Relaxed structures: TlCrO2Cl2

Sheets with different numbers of (001) layers were taken from layered TlCrO2Cl2, stacked as in the bulk. Indices refer to the conventional cell of the ordered crystal (Pmm2). Each sheet stands free in vacuum, and its atoms and in-plane lattice relaxed.

TlCrO2Cl2 (Pmm2), spin-polarized, relaxed in rVV10 (our DFT code):
{"group": "Pmm2", "cell": {"a": 3.45, "b": 3.969, "c": 8.16}, "sites": [["Cl", "1b", 0, 0.5, 0.4556], ["Cl", "1c", 0.5, 0, 0.7517], ["Cr", "1d", 0.5, 0.5, 0.2539], ["O", "1b", 0, 0.5, 0.11], ["O", "1c", 0.5, 0, 0.2028], ["Tl", "1a", 0, 0, 0.9928]]}

TlCrO2Cl2 (Pmm2), spin-polarized, relaxed in vdW-DF2 (VASP):
{"group": "Pmm2", "cell": {"a": 3.517, "b": 4.013, "c": 8.41}, "sites": [["Cl", "1b", 0, 0.5, 0.4505], ["Cl", "1c", 0.5, 0, 0.7559], ["Cr", "1d", 0.5, 0.5, 0.2527], ["O", "1b", 0, 0.5, 0.1114], ["O", "1c", 0.5, 0, 0.2021], ["Tl", "1a", 0, 0, 0.9942]]}

TlCrO2Cl2 (Pmm2), spin-polarized, relaxed in LDA (CP2K):
{"group": "Pmm2", "cell": {"a": 3.355, "b": 3.866, "c": 7.959}, "sites": [["Cl", "1b", 0, 0.5, 0.4563], ["Cl", "1c", 0.5, 0, 0.7478], ["Cr", "1d", 0.5, 0.5, 0.2548], ["O", "1b", 0, 0.5, 0.1131], ["O", "1c", 0.5, 0, 0.2042], ["Tl", "1a", 0, 0, 0.9907]]}

A sheet of TlCrO2Cl2 (Pmm2), 1 layer, spin-polarized, relaxed in r2SCAN+rVV10 (our DFT code):
6
Lattice="3.3867 0 0 0 3.9591 0 0 0 18.7439" pbc="T T F"
Cl 1.693 0 6.59
Tl 0 0 8.531
O 0 1.98 9.381
O 1.693 0 10.145
Cr 1.693 1.98 10.569
Cl 0 1.98 12.199

A sheet of TlCrO2Cl2 (Pmm2), 1 layer, spin-polarized, relaxed in rVV10 (our DFT code):
6
Lattice="3.4402 0 0 0 3.9739 0 0 0 18.7439" pbc="T T F"
Cl 1.72 0 6.487
Tl 0 0 8.475
O 0 1.987 9.421
O 1.72 0 10.181
Cr 1.72 1.987 10.605
Cl 0 1.987 12.248

A sheet of TlCrO2Cl2 (Pmm2), 1 layer, spin-polarized, relaxed in vdW-DF2 (VASP):
6
Lattice="3.5054 0 0 0 4.0132 0 0 0 18.7439" pbc="T T F"
Cl 1.753 0 6.426
Tl 0 0 8.45
O 0 2.007 9.43
O 1.753 0 10.195
Cr 1.753 2.007 10.627
Cl 0 2.007 12.287

A sheet of TlCrO2Cl2 (Pmm2), 1 layer, spin-polarized, relaxed in LDA (CP2K):
6
Lattice="3.3462 0 0 0 3.8718 0 0 0 18.7439" pbc="T T F"
Cl 1.673 0 6.538
Tl 0 0 8.487
O 0 1.936 9.448
O 1.673 0 10.177
Cr 1.673 1.936 10.584
Cl 0 1.936 12.181

A sheet of TlCrO2Cl2 (Pmm2), 2 layers, spin-polarized, relaxed in r2SCAN+rVV10 (our DFT code):
12
Lattice="3.3886 0 0 0 3.9579 0 0 0 26.9035" pbc="T T F"
Cl 1.694 0 6.593
Tl 0 0 8.532
O 0 1.979 9.381
O 1.694 0 10.147
Cr 1.694 1.979 10.569
Cl 0 1.979 12.196
Cl 1.694 0 14.752
Tl 0 0 16.69
O 0 1.979 17.54
O 1.694 0 18.304
Cr 1.694 1.979 18.727
Cl 0 1.979 20.357

A sheet of TlCrO2Cl2 (Pmm2), 2 layers, spin-polarized, relaxed in rVV10 (our DFT code):
12
Lattice="3.4448 0 0 0 3.9673 0 0 0 26.9035" pbc="T T F"
Cl 1.722 0 6.466
Tl 0 0 8.453
O 0 1.984 9.408
O 1.722 0 10.168
Cr 1.722 1.984 10.588
Cl 0 1.984 12.231
Cl 1.722 0 14.669
Tl 0 0 16.645
O 0 1.984 17.599
O 1.722 0 18.356
Cr 1.722 1.984 18.782
Cl 0 1.984 20.423

A sheet of TlCrO2Cl2 (Pmm2), 2 layers, spin-polarized, relaxed in vdW-DF2 (VASP):
12
Lattice="3.5101 0 0 0 4.0071 0 0 0 26.9035" pbc="T T F"
Cl 1.755 0 6.261
Tl 0 0 8.285
O 0 2.004 9.274
O 1.755 0 10.04
Cr 1.755 2.004 10.467
Cl 0 2.004 12.131
Cl 1.755 0 14.749
Tl 0 0 16.763
O 0 2.004 17.751
O 1.755 0 18.516
Cr 1.755 2.004 18.946
Cl 0 2.004 20.606
